Relaxed structures: PtSn2

In PtSn2, one Pt atom in 8 was replaced by Co, Zn or Ir. All runs used one cell of 24 atoms, in which the atoms and the lattice relaxed.

Co substituting for Pt in PtSn2 (Fm-3m), 1 in 8, relaxed in r2SCAN:
{"group": "Fm-3m", "cell": {"a": 12.866}, "sites": [["Co", "4a", 0, 0, 0], ["Pt", "4b", 0, 0, 0.5], ["Pt", "24d", 0, 0.25, 0.25], ["Sn", "32f", 0.1212, 0.1212, 0.1212], ["Sn", "32f", 0.1259, 0.1259, 0.3741]]}

Co substituting for Pt in PtSn2 (Fm-3m), 1 in 8, relaxed in PBEsol:
{"group": "Fm-3m", "cell": {"a": 12.817}, "sites": [["Co", "4a", 0, 0, 0], ["Pt", "4b", 0, 0, 0.5], ["Pt", "24d", 0, 0.25, 0.25], ["Sn", "32f", 0.1211, 0.1211, 0.1211], ["Sn", "32f", 0.1258, 0.1258, 0.3742]]}

Zn substituting for Pt in PtSn2 (Fm-3m), 1 in 8, relaxed in r2SCAN:
{"group": "Fm-3m", "cell": {"a": 13.011}, "sites": [["Pt", "4b", 0, 0, 0.5], ["Pt", "24d", 0, 0.25, 0.25], ["Sn", "32f", 0.125, 0.125, 0.375], ["Sn", "32f", 0.1259, 0.1259, 0.1259], ["Zn", "4a", 0, 0, 0]]}

Zn substituting for Pt in PtSn2 (Fm-3m), 1 in 8, relaxed in PBEsol:
{"group": "Fm-3m", "cell": {"a": 12.952}, "sites": [["Pt", "4b", 0, 0, 0.5], ["Pt", "24d", 0, 0.25, 0.25], ["Sn", "32f", 0.125, 0.125, 0.375], ["Sn", "32f", 0.1259, 0.1259, 0.1259], ["Zn", "4a", 0, 0, 0]]}

Ir substituting for Pt in PtSn2 (Fm-3m), 1 in 8, relaxed in r2SCAN:
{"group": "Fm-3m", "cell": {"a": 12.915}, "sites": [["Ir", "4a", 0, 0, 0], ["Pt", "4b", 0, 0, 0.5], ["Pt", "24d", 0, 0.25, 0.25], ["Sn", "32f", 0.1236, 0.1236, 0.1236], ["Sn", "32f", 0.1254, 0.1254, 0.3746]]}

Ir substituting for Pt in PtSn2 (Fm-3m), 1 in 8, relaxed in PBEsol:
{"group": "Fm-3m", "cell": {"a": 12.867}, "sites": [["Ir", "4a", 0, 0, 0], ["Pt", "4b", 0, 0, 0.5], ["Pt", "24d", 0, 0.25, 0.25], ["Sn", "32f", 0.1236, 0.1236, 0.1236], ["Sn", "32f", 0.1254, 0.1254, 0.3746]]}
